Hexagonal Ba3NiP2O9 from first principles

The starting structure is that of Ba3CoSb2O9 (P63/mmc), with Co replaced by Ni, and Sb replaced by P.

VASP relaxed the atoms and the lattice in PBE+U, with PBE PAW potentials (O, P, Ni_pv, Ba_sv_GW), a 520 eV cutoff, Gaussian smearing of 0.05 eV, U = 6.2 eV on Ni d and 5×5×2 k-points along the computed cell's own vectors. r2SCAN was run once at that geometry, with no U, from the same starting spins. The spins are collinear and spin–orbit coupling is left out, so no moment has an orbital part. An atom's moment is the part within a sphere round it, so the atoms' moments needn't add up to the cell's. In a test, such moments on V to Ni lay typically 0.2 to 0.4 μB from measured ordered moments. In a test, a search of spin orders like the one below ended with antiparallel spins for three in four known antiferromagnets, and with parallel ones for seven in eight ferromagnets.

Computing times, on virtual CPUs of a shared Intel Xeon server
Method | k-points | Work | Runs | Total CPU time
PBE+U (VASP) | 5×5×2 | 1 cell of 30 atoms, relaxed | 3 | 98 min
r2SCAN (VASP) | 5×5×2 | 1 cell of 30 atoms, fixed geometry | 1 | 95 min
A total includes any relaxation, mostly from another method's geometry, and further runs for band edges, spin states, other properties or references, whose cells and meshes can differ.

The PBE+U formation energy is against the pure elements, each relaxed by the same method but with no U on Ni. It includes the fitted corrections of Wang et al. (2021) that the Materials Project uses: −0.687 eV for each O and −2.541 eV for each Ni. In a test on known compounds, such values lay typically 0.05 eV per atom from measured enthalpies, and over 0.18 in one case of ten. It doesn't show whether the crystal is stable against other compounds.

Net spin moment of the 30-atom cell: PBE+U gives 4.00 μB, r2SCAN gives 4.01 μB
Formation energy: PBE+U gives −2.683 eV/atom
Volume: PBE+U gives 12.27 Å³ per atom

In PBE+U the state given has parallel spins, and a gap at the computed k-points. Its spins started with sizes of 3 μB on Ni. The crystal was first relaxed from a start with parallel spins, and one other pattern of signs was then tried at that geometry. The first state is the one given. The other had antiparallel spins that cancel, and lay within 1 meV per atom of Ni of it, above or below. So small a difference leaves the true order open. The relaxation kept the symmetry of the atoms and their starting spins. Any distortions of under 0.02 Å were then averaged out.

The crystal is hexagonal (P63/mmc). Its 30-atom cell in fractional coordinates:
a, b, c = 5.629, 5.629, 13.417 Å; α, β, γ = 90°, 90°, 120°
O 0.5312 0.0624 0.25
O 0.4688 0.5312 0.75
O 0.9376 0.4688 0.25
O 0.4688 0.9376 0.75
O 0.5312 0.4688 0.25
O 0.0624 0.5312 0.75
O 0.8148 0.6297 0.0908
O 0.1852 0.8148 0.5908
O 0.3703 0.1852 0.0908
O 0.1852 0.3703 0.5908
O 0.8148 0.1852 0.0908
O 0.6297 0.8148 0.5908
O 0.3703 0.1852 0.4092
O 0.1852 0.8148 0.9092
O 0.8148 0.6297 0.4092
O 0.6297 0.8148 0.9092
O 0.8148 0.1852 0.4092
O 0.1852 0.3703 0.9092
P 0.3333 0.6667 0.845
P 0.6667 0.3333 0.345
P 0.3333 0.6667 0.655
P 0.6667 0.3333 0.155
Ni 0 0 0
Ni 0 0 0.5
Ba 0.3333 0.6667 0.0915
Ba 0.6667 0.3333 0.5915
Ba 0.3333 0.6667 0.4085
Ba 0.6667 0.3333 0.9085
Ba 0 0 0.25
Ba 0 0 0.75

Spin moments in μB, in the same order of atoms:
PBE+U: 0.00 0.00 0.00 0.00 0.00 0.00 0.02 0.02 0.02 0.02 0.02 0.02 0.02 0.02 0.02 0.02 0.02 0.02 0.01 0.01 0.01 0.01 1.83 1.83 0.00 0.00 0.00 0.00 0.00 0.00
r2SCAN: 0.01 0.01 0.01 0.01 0.01 0.01 0.03 0.03 0.03 0.03 0.03 0.03 0.03 0.03 0.03 0.03 0.03 0.03 0.02 0.02 0.02 0.02 1.74 1.74 0.00 0.00 0.00 0.00 0.00 0.00